Relaxed structures: SiS2

A uniaxial stress strained SiS2 along [010]. Positive strain is tensile. The atoms and the rest of the lattice relaxed, so that the only stress is the imposed one.

SiS2 (P21/c), relaxed in LDA (VASP):
{"group": "P2_1/c", "cell": {"a": 5.945, "b": 7.775, "c": 5.739, "beta": 103.18}, "sites": [["S", "4e", 0.2385, 0.6068, 0.5128], ["S", "4e", 0.2581, 0.1371, 0.5006], ["Si", "4e", 0.1251, 0.1348, 0.1227]]}

SiS2 (P21/c), +0.8% uniaxial strain along [010], relaxed in HSE06+D3 (VASP):
{"group": "P2_1/c", "cell": {"a": 6.351, "b": 7.958, "c": 5.845, "beta": 103.33}, "sites": [["S", "4e", 0.2222, 0.6027, 0.5119], ["S", "4e", 0.2438, 0.1467, 0.4816], ["Si", "4e", 0.1175, 0.1354, 0.1109]]}

SiS2 (P21/c), +0.8% uniaxial strain along [010], relaxed in rVV10 (our DFT code):
{"group": "P2_1/c", "cell": {"a": 6.132, "b": 7.929, "c": 5.882, "beta": 103.48}, "sites": [["S", "4e", 0.2329, 0.6059, 0.5116], ["S", "4e", 0.2562, 0.1408, 0.4921], ["Si", "4e", 0.1248, 0.1352, 0.1181]]}

SiS2 (P21/c), +0.8% uniaxial strain along [010], relaxed in r2SCAN+D3(BJ) (our DFT code):
{"group": "P2_1/c", "cell": {"a": 6.161, "b": 7.86, "c": 5.828, "beta": 103.46}, "sites": [["S", "4e", 0.2298, 0.6052, 0.5118], ["S", "4e", 0.251, 0.1423, 0.4889], ["Si", "4e", 0.1217, 0.1351, 0.1159]]}

SiS2 (P21/c), +0.8% uniaxial strain along [010], relaxed in LDA (VASP):
{"group": "P2_1/c", "cell": {"a": 5.917, "b": 7.831, "c": 5.728, "beta": 102.7}, "sites": [["S", "4e", 0.2399, 0.6053, 0.5128], ["S", "4e", 0.2565, 0.138, 0.4992], ["Si", "4e", 0.1241, 0.1347, 0.1216]]}

SiS2 (P21/c), +1.6% uniaxial strain along [010], relaxed in HSE06+D3 (VASP):
{"group": "P2_1/c", "cell": {"a": 6.322, "b": 8.021, "c": 5.834, "beta": 102.96}, "sites": [["S", "4e", 0.2238, 0.601, 0.5124], ["S", "4e", 0.2419, 0.1476, 0.4805], ["Si", "4e", 0.1164, 0.1353, 0.1099]]}

SiS2 (P21/c), +1.6% uniaxial strain along [010], relaxed in rVV10 (our DFT code):
{"group": "P2_1/c", "cell": {"a": 6.101, "b": 7.991, "c": 5.87, "beta": 103.03}, "sites": [["S", "4e", 0.2345, 0.6043, 0.5118], ["S", "4e", 0.2546, 0.1418, 0.4907], ["Si", "4e", 0.1238, 0.135, 0.1169]]}

SiS2 (P21/c), +1.6% uniaxial strain along [010], relaxed in r2SCAN+D3(BJ) (our DFT code):
{"group": "P2_1/c", "cell": {"a": 6.13, "b": 7.923, "c": 5.816, "beta": 102.97}, "sites": [["S", "4e", 0.2314, 0.6036, 0.5118], ["S", "4e", 0.2493, 0.1433, 0.4874], ["Si", "4e", 0.1207, 0.1349, 0.1147]]}

SiS2 (P21/c), +1.6% uniaxial strain along [010], relaxed in LDA (VASP):
{"group": "P2_1/c", "cell": {"a": 5.887, "b": 7.893, "c": 5.715, "beta": 102.2}, "sites": [["S", "4e", 0.2415, 0.6038, 0.5129], ["S", "4e", 0.2548, 0.1391, 0.4977], ["Si", "4e", 0.1232, 0.1346, 0.1203]]}

SiS2 (P21/c), +2.4% uniaxial strain along [010], relaxed in HSE06+D3 (VASP):
{"group": "P2_1/c", "cell": {"a": 6.295, "b": 8.084, "c": 5.823, "beta": 102.61}, "sites": [["S", "4e", 0.2254, 0.5992, 0.5129], ["S", "4e", 0.2399, 0.1485, 0.4796], ["Si", "4e", 0.1152, 0.1352, 0.109]]}

SiS2 (P21/c), +2.4% uniaxial strain along [010], relaxed in rVV10 (our DFT code):
{"group": "P2_1/c", "cell": {"a": 6.073, "b": 8.054, "c": 5.858, "beta": 102.6}, "sites": [["S", "4e", 0.236, 0.6027, 0.5122], ["S", "4e", 0.253, 0.1429, 0.4895], ["Si", "4e", 0.1228, 0.1349, 0.1158]]}

SiS2 (P21/c), +2.4% uniaxial strain along [010], relaxed in r2SCAN+D3(BJ) (our DFT code):
{"group": "P2_1/c", "cell": {"a": 6.102, "b": 7.985, "c": 5.804, "beta": 102.51}, "sites": [["S", "4e", 0.2328, 0.602, 0.512], ["S", "4e", 0.2477, 0.1442, 0.486], ["Si", "4e", 0.1197, 0.1348, 0.1135]]}

SiS2 (P21/c), +2.4% uniaxial strain along [010], relaxed in LDA (VASP):
{"group": "P2_1/c", "cell": {"a": 5.859, "b": 7.955, "c": 5.703, "beta": 101.7}, "sites": [["S", "4e", 0.2429, 0.6023, 0.5129], ["S", "4e", 0.2532, 0.1401, 0.4962], ["Si", "4e", 0.1223, 0.1345, 0.119]]}

SiS2 (P21/c), +2.4% uniaxial strain along [010], other dimensions held, relaxed in HSE06+D3 (VASP):
{"group": "P2_1/c", "cell": {"a": 6.388, "b": 8.084, "c": 5.856, "beta": 103.87}, "sites": [["S", "4e", 0.2231, 0.5993, 0.5174], ["S", "4e", 0.2386, 0.1494, 0.4816], ["Si", "4e", 0.1145, 0.1354, 0.1098]]}

SiS2 (P21/c), +2.4% uniaxial strain along [010], other dimensions held, relaxed in rVV10 (our DFT code):
{"group": "P2_1/c", "cell": {"a": 6.166, "b": 8.054, "c": 5.894, "beta": 104.01}, "sites": [["S", "4e", 0.2336, 0.6028, 0.5166], ["S", "4e", 0.2523, 0.1438, 0.4919], ["Si", "4e", 0.1224, 0.1351, 0.1168]]}

SiS2 (P21/c), +2.4% uniaxial strain along [010], other dimensions held, relaxed in r2SCAN+D3(BJ) (our DFT code):
{"group": "P2_1/c", "cell": {"a": 6.194, "b": 7.985, "c": 5.841, "beta": 103.98}, "sites": [["S", "4e", 0.2306, 0.6021, 0.5167], ["S", "4e", 0.2469, 0.1452, 0.4887], ["Si", "4e", 0.1193, 0.135, 0.1147]]}

SiS2 (P21/c), +2.4% uniaxial strain along [010], other dimensions held, relaxed in LDA (VASP):
{"group": "P2_1/c", "cell": {"a": 5.951, "b": 7.955, "c": 5.741, "beta": 103.28}, "sites": [["S", "4e", 0.2405, 0.6022, 0.5178], ["S", "4e", 0.2524, 0.1412, 0.4989], ["Si", "4e", 0.1218, 0.1347, 0.1202]]}
